Tetragonal Rb2MgSiO4 from first principles

This crystal was built from K2MgGeS4 (I-42m) by replacing Ge by Si, then replacing K by Rb, then replacing S by O.

How was it computed?
Our DFT code relaxed the cell in HSE06, with our DFT code's soft PAW datasets, plane waves to 420 eV, Gaussian smearing of 0.02 eV. That geometry also served for TASK (VASP). A copy was also relaxed with r2SCAN (our DFT code) and the machine-learned potential MACE-MPA-0.

Computing times, on virtual CPUs of a shared AMD EPYC server
Method | k-points | One run
HSE06 (our DFT code) | 5×5×5 | 52 s on 2 CPUs
r2SCAN (our DFT code) | 5×5×5 | 21 s on 1 CPU
TASK (VASP) | 5×5×5 | not given
mBJ (VASP) | 5×5×5 | not given
DD-RSH-CAM (our DFT code) | 3×3×3 | 37 s on 1 CPU
HSE06+BSE (VASP) | 5×5×5 | not given
MACE-MPA-0 | n/a | under 1 s on 1 CPU
One run is the wall time to compute the 8-atom cell from scratch, at fixed geometry with those k-points, plus any analysis of its bands, orbitals and charges, which differs between methods. One run of DD-RSH-CAM (our DFT code) leaves out the run for its permittivity. The time of a method with +BSE in its name includes its semilocal bands and screening, but not the run whose gap it borrows.

A machine-learned potential finds that this structure, once disturbed, distorts and gains at least 179 meV per atom. TASK is a meta-GGA for band gaps, whose exchange depends strongly on the kinetic energy density, with LDA correlation.

What does the calculation predict?
Property | HSE06 | r2SCAN | MACE-MPA-0 | TASK
Band gap (eV) | 5.38 | 4.42 | n/a | 6.34
Formation energy (eV/atom) | −2.184 | −2.340 | −2.242 | n/a
Volume per atom (Å³) | 16.07 | 15.85 | 16.63 | n/a
Harmonic-mean electron mass (m_e) | n/a | 0.424 | n/a | 0.469
Highest TO phonon at Γ (cm⁻¹) | 882 | 872 | 825 | n/a

In HSE06 the gap is nearly direct. Excitons were added by the Bethe-Salpeter equation (HSE06+BSE, in VASP), on PBEsol bands moved rigidly to the gap of HSE06. In tests, such excitons' binding energies lay up to 35% above those of published calculations. The ions are held still. In a polar crystal their screening weakens the real binding, at times severalfold if it is well under 1 eV. The equation's k-mesh and limited bands can put its refractive index 5% off, or 10% near the absorption edge. HSE06's gap is often 1 to 3 eV too narrow in a wide-gap crystal, and about 1 eV in a thin film, which puts the excitons too low by as much, and an index up to 15% too high. In HSE06+BSE, the lowest direct exciton's binding energy is 0.81 eV, the lowest bright exciton's energy is 4.59 eV and the mean refractive index at 589 nm is 1.78. The binding energy counts from the smallest direct gap, and that exciton is bright.

What is known of its stability?
At 0 K, HSE06 finds it unstable, with imaginary vibration at the zone centre (down to 63i cm⁻¹).

Where are the atoms?
The crystal is tetragonal (I-42m). Its primitive cell in POSCAR format:
Rb2MgSiO4
1.0
-3.4101 3.4101 2.7635
3.4101 -3.4101 2.7635
3.4101 3.4101 -2.7635
Mg O Rb Si
1 4 2 1
Direct
0 0 0
0.4283 0.1712 0
0.8288 0.8288 0.2572
0.1712 0.4283 0
0.5717 0.5717 0.7428
0 0.5 0.5
0.5 0 0.5
0.5 0.5 0

Mg has 4 O at 2.07 Å; Si has 4 O at 1.66 Å.